Relaxed structures: AgAlSb4O12

Shear strain was applied to AgAlSb4O12 between [100] and [010]. The strain is the decrease of the right angle between them, in hundredths of a radian. Indices refer to the conventional cell of the ordered crystal (P2/m). On the hexagonal axes of the simpler crystal in which Al and Ag aren't told apart, [010] is of the type <10-10> and [100] is of the type <0001>. Only the atoms relaxed in the strained cells.

AgAlSb4O12 (P2/m), +2.25% shear strain between [100] and [010], relaxed in PBEsol (VASP):
{"group": "P-1", "cell": {"a": 4.494, "b": 5.219, "c": 9.122, "alpha": 89.98, "beta": 88.71, "gamma": 88.96}, "sites": [["Ag", "1g", 0, 0.5, 0.5], ["Al", "1a", 0, 0, 0], ["O", "2i", 0.2472, 0.8338, 0.1599], ["O", "2i", 0.2514, 0.8376, 0.8439], ["O", "2i", 0.2555, 0.339, 0.0008], ["O", "2i", 0.2634, 0.3155, 0.3088], ["O", "2i", 0.2647, 0.8673, 0.5044], ["O", "2i", 0.2753, 0.3249, 0.692], ["Sb", "2i", 0.4963, 0.4984, 0.1602], ["Sb", "2i", 0.4971, 0.9973, 0.3304]]}

AgAlSb4O12 (P2/m), +4.5% shear strain between [100] and [010], relaxed in PBEsol (VASP):
{"group": "P-1", "cell": {"a": 4.495, "b": 5.219, "c": 9.123, "alpha": 89.95, "beta": 87.42, "gamma": 88.96}, "sites": [["Ag", "1g", 0, 0.5, 0.5], ["Al", "1a", 0, 0, 0], ["O", "2i", 0.2452, 0.8318, 0.1621], ["O", "2i", 0.2535, 0.8395, 0.8456], ["O", "2i", 0.2554, 0.3391, 0.0016], ["O", "2i", 0.2576, 0.3109, 0.3093], ["O", "2i", 0.2641, 0.868, 0.5087], ["O", "2i", 0.2813, 0.3296, 0.6923], ["Sb", "2i", 0.4927, 0.4969, 0.1603], ["Sb", "2i", 0.4941, 0.9945, 0.3306]]}

AgAlSb4O12 (P2/m), +6.75% shear strain between [100] and [010], relaxed in PBEsol (VASP):
{"group": "P-1", "cell": {"a": 4.497, "b": 5.219, "c": 9.126, "alpha": 89.93, "beta": 86.13, "gamma": 88.96}, "sites": [["Ag", "1g", 0, 0.5, 0.5], ["Al", "1a", 0, 0, 0], ["O", "2i", 0.2434, 0.8298, 0.1645], ["O", "2i", 0.2521, 0.3063, 0.3098], ["O", "2i", 0.2554, 0.3393, 0.0024], ["O", "2i", 0.2557, 0.8413, 0.8471], ["O", "2i", 0.2633, 0.8692, 0.5131], ["O", "2i", 0.2872, 0.3341, 0.6926], ["Sb", "2i", 0.4893, 0.4953, 0.1605], ["Sb", "2i", 0.4911, 0.9918, 0.331]]}
